Relaxed structures: CoAuSn4

In CoAuSn4, a fraction x of the Co atoms was replaced by Ni. Every composition used one cell of 12 atoms with 2 of these sites, and the atoms and the lattice relaxed.

CoAuSn4 (P4/mmm), relaxed in SOGGA (VASP):
{"group": "P4/mmm", "cell": {"a": 4.437, "c": 6.554}, "sites": [["Au", "1d", 0.5, 0.5, 0.5], ["Co", "1a", 0, 0, 0], ["Sn", "4i", 0, 0.5, 0.23]]}

CoNiAu2Sn8 (I4/mmm), relaxed in SOGGA (VASP):
{"group": "I4/mmm", "cell": {"a": 6.318, "c": 13.112}, "sites": [["Au", "4d", 0, 0.5, 0.25], ["Co", "2b", 0, 0, 0.5], ["Ni", "2a", 0, 0, 0], ["Sn", "16m", 0.2486, 0.2486, 0.3844]]}

NiAuSn4 (P4/mmm), relaxed in SOGGA (VASP):
{"group": "P4/mmm", "cell": {"a": 4.482, "c": 6.569}, "sites": [["Au", "1d", 0.5, 0.5, 0.5], ["Ni", "1a", 0, 0, 0], ["Sn", "4i", 0, 0.5, 0.233]]}
